Relaxed structures from a DFT study of interstitial Li in La2O3 (P-3m1)

They can include metastable forms and reference structures, such as a clean host or a free molecule. Learned potentials proposed many of the starting structures, and made any amorphous part.

A periodic cell (La24LiO36, net moment 1 μB), relaxed in DD-RSH-CAM:
61
Lattice="7.8705 0 -6.1266 -3.9353 6.8161 -6.1266 3.9353 6.8161 6.1266" pbc="T T T"
O 1.989 5.685 -8.362
O 6.011 5.753 -8.281
O 3.923 9.09 -8.327
La 3.989 4.609 -7.688
La 1.935 7.956 -7.701
La 5.824 8.021 -7.553
O 0.001 6.826 -6.267
O 5.928 3.411 -6.183
O 3.865 6.864 -6.177
O 5.89 10.214 -6.18
O 1.953 3.503 -6.081
O -3.861 6.783 -6.086
O 1.892 10.183 -6.086
O 7.865 6.829 -6.027
La 3.957 2.298 -4.656
La -2.033 5.64 -4.711
La 2.037 5.658 -4.705
La -0.01 9.166 -4.699
La 5.906 12.475 -4.655
La 7.921 2.192 -4.606
La 5.996 5.706 -4.556
La 7.836 9.005 -4.557
La 3.834 9.095 -4.608
O 5.905 1.127 -4.012
O 7.903 4.441 -4.001
O 3.943 4.574 -3.977
O 5.79 7.989 -3.994
O 7.886 11.35 -3.972
O 3.918 11.374 -4.013
O 0.005 4.699 -3.933
O -1.853 7.879 -3.936
O 1.848 7.897 -3.935
Li -0.015 6.785 -3.032
O 0.012 2.272 -2.199
O 3.927 2.298 -2.24
O 1.856 5.745 -2.152
O 9.927 5.66 -2.15
O 0.004 8.978 -2.156
O 3.933 9.111 -2.2
O 1.953 12.489 -2.237
O 5.832 5.625 -2.146
O 7.846 9.189 -2.144
La 1.988 1.12 -1.578
La 3.861 4.566 -1.561
La 7.887 4.611 -1.575
La 5.941 7.918 -1.572
La 9.778 7.945 -1.576
La 0.02 11.3 -1.56
La 3.946 11.397 -1.577
La -0.011 4.445 -1.418
La 2.057 7.998 -1.43
O 1.97 3.333 -0.053
O 3.922 6.842 -0.053
O 7.875 6.823 -0.049
O 2.041 10.277 -0.048
La 5.874 5.698 1.47
La 3.984 9.187 1.519
La 1.908 5.763 1.569
O 2.047 8.044 2.129
O 5.916 7.97 2.111
O 3.912 4.547 2.152

A periodic cell (La24LiO36, charge -1), relaxed in DD-RSH-CAM:
61
Lattice="7.8705 0 -6.1266 -3.9353 6.8161 -6.1266 3.9353 6.8161 6.1266" pbc="T T T"
O 1.984 5.694 -8.38
O 6.014 5.762 -8.259
O 3.92 9.085 -8.34
La 3.988 4.635 -7.676
La 1.934 7.964 -7.713
La 5.819 8.039 -7.534
O 0.001 6.825 -6.267
O 5.923 3.407 -6.184
O 3.819 6.894 -6.197
O 5.892 10.22 -6.181
O 1.946 3.547 -6.064
O -3.821 6.761 -6.071
O 1.852 10.156 -6.07
O 7.862 6.83 -6.034
La 3.967 2.308 -4.673
La -2.025 5.631 -4.698
La 2.041 5.669 -4.693
La -0.021 9.165 -4.687
La 5.911 12.459 -4.671
La 7.922 2.165 -4.617
La 3.81 9.105 -4.619
La 6.038 5.717 -4.526
La 7.823 8.965 -4.528
O 5.902 1.116 -4.029
O 7.922 4.388 -4.041
O 3.935 4.575 -3.973
O 5.736 8.002 -4.029
O 3.91 11.38 -4.031
O 7.892 11.359 -3.962
O 0.012 4.715 -3.91
O -1.846 7.868 -3.916
O 1.834 7.896 -3.915
Li -0.015 6.786 -2.999
O 3.923 2.287 -2.259
O 1.964 12.489 -2.255
O 0.017 2.271 -2.205
O 3.929 9.116 -2.212
O 5.794 5.575 -2.113
O 1.847 5.745 -2.13
O 9.99 5.65 -2.124
O 0.01 8.971 -2.136
O 7.82 9.249 -2.113
La 1.982 1.113 -1.589
La 3.841 4.549 -1.551
La 7.903 4.658 -1.61
La 5.974 7.883 -1.607
La 9.729 7.935 -1.611
La 3.955 11.395 -1.587
La 0.044 11.289 -1.549
La -0.023 4.432 -1.397
La 2.076 7.994 -1.41
O 1.972 3.281 -0.074
O 3.926 6.838 -0.053
O 7.877 6.823 -0.05
O 2.091 10.303 -0.067
La 5.855 5.699 1.453
La 4.005 9.206 1.511
La 1.881 5.794 1.596
O 5.924 7.97 2.094
O 2.085 8.085 2.09
O 3.915 4.537 2.16

A periodic cell (La24LiO36, charge +1), relaxed in HSE06:
61
Lattice="7.8705 0 -6.1266 -3.9353 6.8161 -6.1266 3.9353 6.8161 6.1266" pbc="T T T"
O 1.999 5.674 -8.31
O 6.01 5.738 -8.292
O 3.927 9.077 -8.301
La 3.999 4.561 -7.675
La 1.935 7.947 -7.663
La 5.836 7.994 -7.546
O 5.932 3.419 -6.164
O 0.001 6.815 -6.239
O 5.895 10.191 -6.161
O 1.974 3.441 -6.087
O -3.907 6.796 -6.088
O 3.939 6.815 -6.125
O 1.943 10.213 -6.086
O 7.869 6.819 -6.01
La -2.039 5.64 -4.706
La 2.042 5.638 -4.706
La 0.006 9.169 -4.703
La 7.918 2.228 -4.575
La 3.944 2.274 -4.62
La 5.94 5.687 -4.585
La 3.877 9.073 -4.575
La 7.859 9.056 -4.587
La 5.902 12.492 -4.619
O 5.908 1.135 -3.971
O 0.004 4.665 -3.955
O -1.863 7.893 -3.957
O 1.869 7.895 -3.957
O 7.876 11.346 -3.951
O 3.933 11.36 -3.971
O 7.883 4.517 -3.941
O 3.948 4.555 -3.949
O 5.875 7.958 -3.937
Li 0 6.799 -3.06
O 0.015 2.268 -2.173
O 3.928 2.302 -2.184
O 1.865 5.74 -2.166
O 5.899 5.682 -2.151
O 9.839 5.677 -2.152
O 0.001 8.971 -2.166
O 3.933 9.102 -2.172
O 7.875 9.089 -2.152
O 1.948 12.474 -2.185
La 1.993 1.11 -1.537
La 7.865 4.544 -1.504
La 3.891 4.588 -1.547
La 9.842 7.948 -1.503
La 5.907 7.956 -1.502
La -0.015 11.301 -1.548
La 3.95 11.394 -1.537
La 0 4.459 -1.413
La 2.04 7.991 -1.419
O 1.971 3.406 0.001
O 3.911 6.838 -0.035
O 7.875 6.817 0.001
O 1.972 10.227 0.004
La 1.947 5.71 1.54
La 5.902 5.687 1.505
La 3.952 9.15 1.551
O 3.922 4.55 2.176
O 1.989 7.976 2.188
O 5.907 7.958 2.155

A periodic cell (La24LiO36, charge +1), relaxed in DD-RSH-CAM:
61
Lattice="7.8705 0 -6.1266 -3.9353 6.8161 -6.1266 3.9353 6.8161 6.1266" pbc="T T T"
O 1.999 5.674 -8.311
O 6.01 5.738 -8.293
O 3.927 9.077 -8.302
La 3.999 4.561 -7.68
La 1.935 7.947 -7.668
La 5.836 7.994 -7.551
O 5.932 3.42 -6.164
O 0.001 6.815 -6.239
O 5.895 10.191 -6.161
O 1.974 3.441 -6.087
O -3.907 6.796 -6.088
O 3.939 6.814 -6.125
O 1.943 10.213 -6.086
O 7.869 6.819 -6.01
La -2.039 5.64 -4.701
La 2.042 5.638 -4.701
La 0.006 9.169 -4.698
La 7.918 2.228 -4.57
La 3.944 2.274 -4.615
La 5.94 5.687 -4.58
La 3.877 9.073 -4.57
La 7.859 9.056 -4.582
La 5.902 12.492 -4.614
O 5.908 1.135 -3.97
O 0.004 4.665 -3.954
O -1.863 7.893 -3.956
O 1.869 7.895 -3.956
O 3.933 11.36 -3.971
O 7.883 4.517 -3.94
O 3.948 4.555 -3.948
O 5.875 7.958 -3.936
O 7.876 11.346 -3.95
Li 0 6.799 -3.06
O 0.015 2.268 -2.174
O 3.928 2.302 -2.185
O 1.865 5.74 -2.166
O 5.899 5.682 -2.151
O 9.839 5.677 -2.152
O 0.001 8.971 -2.167
O 3.933 9.102 -2.173
O 7.875 9.089 -2.153
O 1.948 12.474 -2.186
La 3.891 4.588 -1.552
La -0.015 11.301 -1.553
La 1.993 1.11 -1.542
La 7.865 4.544 -1.508
La 9.842 7.948 -1.508
La 5.907 7.957 -1.506
La 3.95 11.394 -1.542
La 0 4.459 -1.418
La 2.04 7.991 -1.424
O 1.971 3.406 0.001
O 3.911 6.838 -0.035
O 7.875 6.817 0.001
O 1.972 10.227 0.004
La 1.947 5.71 1.545
La 5.902 5.687 1.51
La 3.952 9.15 1.556
O 3.922 4.55 2.177
O 1.989 7.976 2.188
O 5.907 7.958 2.156
